Relaxed structures: Y2SnSe4

In Y2SnSe4, every Y atom was replaced by Sc, In or La. Each began in the structure of Y2SnSe4, and the atoms and the lattice relaxed within its symmetry.

Y2SnSe4 (C2/m), relaxed in r2SCAN (our DFT code):
{"group": "C2/m", "cell": {"a": 15.53, "b": 4.145, "c": 7.174, "beta": 115.64}, "sites": [["Se", "4i", 0.1309, 0, 0.4523], ["Se", "4i", 0.1427, 0.5, 0.9961], ["Sn", "2a", 0, 0, 0], ["Y", "4i", 0.2314, 0.5, 0.7212]]}

Y2SnSe4 (C2/m), relaxed in BLYP (VASP):
{"group": "C2/m", "cell": {"a": 16.005, "b": 4.24, "c": 7.323, "beta": 115.61}, "sites": [["Se", "4i", 0.1343, 0, 0.4552], ["Se", "4i", 0.1445, 0.5, 0.9964], ["Sn", "2a", 0, 0, 0], ["Y", "4i", 0.2318, 0.5, 0.7213]]}

Y2SnSe4 (C2/m), relaxed in optB88-vdW (CP2K):
{"group": "C2/m", "cell": {"a": 15.633, "b": 4.157, "c": 7.152, "beta": 114.71}, "sites": [["Se", "4i", 0.1304, 0, 0.4582], ["Se", "4i", 0.145, 0.5, 0.9988], ["Sn", "2a", 0, 0, 0], ["Y", "4i", 0.2326, 0.5, 0.7202]]}

Sc2SnSe4 (C2/m), relaxed in PBEsol (our DFT code):
{"group": "C2/m", "cell": {"a": 15.248, "b": 3.882, "c": 6.656, "beta": 114.24}, "sites": [["Sc", "4i", 0.2387, 0.5, 0.7249], ["Se", "4i", 0.1356, 0, 0.4682], ["Se", "4i", 0.146, 0.5, 0.9907], ["Sn", "2a", 0, 0, 0]]}

Sc2SnSe4 (C2/m), relaxed in BLYP (VASP):
{"group": "C2/m", "cell": {"a": 15.779, "b": 4.038, "c": 6.906, "beta": 114.34}, "sites": [["Sc", "4i", 0.2372, 0.5, 0.7239], ["Se", "4i", 0.1397, 0, 0.4696], ["Se", "4i", 0.1481, 0.5, 0.9934], ["Sn", "2a", 0, 0, 0]]}

Sc2SnSe4 (C2/m), relaxed in optB88-vdW (CP2K):
{"group": "C2/m", "cell": {"a": 15.474, "b": 3.961, "c": 6.749, "beta": 113.49}, "sites": [["Sc", "4i", 0.2383, 0.5, 0.7225], ["Se", "4i", 0.1365, 0, 0.4733], ["Se", "4i", 0.149, 0.5, 0.9956], ["Sn", "2a", 0, 0, 0]]}

In2SnSe4 (C2/m), relaxed in PBEsol (our DFT code):
{"group": "C2/m", "cell": {"a": 14.806, "b": 4.038, "c": 6.811, "beta": 113.44}, "sites": [["In", "4i", 0.234, 0.5, 0.7154], ["Se", "4i", 0.1286, 0, 0.4608], ["Se", "4i", 0.144, 0.5, 0.994], ["Sn", "2a", 0, 0, 0]]}

In2SnSe4 (C2/m), relaxed in BLYP (VASP):
{"group": "C2/m", "cell": {"a": 15.142, "b": 4.364, "c": 7.004, "beta": 109.91}, "sites": [["In", "4i", 0.2204, 0.5, 0.704], ["Se", "4i", 0.1351, 0, 0.4517], ["Se", "4i", 0.1426, 0.5, 0.9927], ["Sn", "2a", 0, 0, 0]]}

In2SnSe4 (C2/m), relaxed in optB88-vdW (CP2K):
{"group": "C2/m", "cell": {"a": 14.992, "b": 4.179, "c": 6.911, "beta": 111.73}, "sites": [["In", "4i", 0.2302, 0.5, 0.7124], ["Se", "4i", 0.1296, 0, 0.4624], ["Se", "4i", 0.1463, 0.5, 0.0012], ["Sn", "2a", 0, 0, 0]]}

La2SnSe4 (C2/m), relaxed in PBEsol (our DFT code):
{"group": "C2/m", "cell": {"a": 15.044, "b": 4.313, "c": 7.64, "beta": 117.19}, "sites": [["La", "4i", 0.2177, 0.5, 0.7117], ["Se", "4i", 0.1242, 0, 0.43], ["Se", "4i", 0.1436, 0.5, 0.012], ["Sn", "2a", 0, 0, 0]]}

La2SnSe4 (C2/m), relaxed in BLYP (VASP):
{"group": "C2/m", "cell": {"a": 16.056, "b": 4.462, "c": 7.82, "beta": 117.28}, "sites": [["La", "4i", 0.2229, 0.5, 0.7156], ["Se", "4i", 0.1299, 0, 0.438], ["Se", "4i", 0.1428, 0.5, 0.0043], ["Sn", "2a", 0, 0, 0]]}

La2SnSe4 (C2/m), relaxed in optB88-vdW (CP2K):
{"group": "C2/m", "cell": {"a": 15.443, "b": 4.395, "c": 7.698, "beta": 116.19}, "sites": [["La", "4i", 0.2187, 0.5, 0.711], ["Se", "4i", 0.1237, 0, 0.4355], ["Se", "4i", 0.1448, 0.5, 0.0128], ["Sn", "2a", 0, 0, 0]]}

La2SnSe4 (C2/m), held on the lattice of Y2SnSe4, relaxed in r2SCAN (our DFT code):
{"group": "C2/m", "cell": {"a": 15.529, "b": 4.145, "c": 7.174, "beta": 115.63}, "sites": [["La", "4i", 0.2253, 0.5, 0.719], ["Se", "4i", 0.1189, 0, 0.4378], ["Se", "4i", 0.1352, 0.5, 0.998], ["Sn", "2a", 0, 0, 0]]}

La2SnSe4 (C2/m), held on the lattice of Y2SnSe4, relaxed in PBEsol (our DFT code):
{"group": "C2/m", "cell": {"a": 15.366, "b": 4.089, "c": 7.091, "beta": 115.48}, "sites": [["La", "4i", 0.2261, 0.5, 0.7195], ["Se", "4i", 0.118, 0, 0.4374], ["Se", "4i", 0.1352, 0.5, 0.9983], ["Sn", "2a", 0, 0, 0]]}

La2SnSe4 (C2/m), held on the lattice of Y2SnSe4, relaxed in BLYP (VASP):
{"group": "C2/m", "cell": {"a": 16.004, "b": 4.24, "c": 7.323, "beta": 115.59}, "sites": [["La", "4i", 0.2264, 0.5, 0.7202], ["Se", "4i", 0.1233, 0, 0.4415], ["Se", "4i", 0.1372, 0.5, 0.9983], ["Sn", "2a", 0, 0, 0]]}

La2SnSe4 (C2/m), held on the lattice of Y2SnSe4, relaxed in optB88-vdW (CP2K):
{"group": "C2/m", "cell": {"a": 15.634, "b": 4.157, "c": 7.152, "beta": 114.7}, "sites": [["La", "4i", 0.2261, 0.5, 0.7175], ["Se", "4i", 0.1167, 0, 0.4431], ["Se", "4i", 0.1375, 0.5, 0.0021], ["Sn", "2a", 0, 0, 0]]}
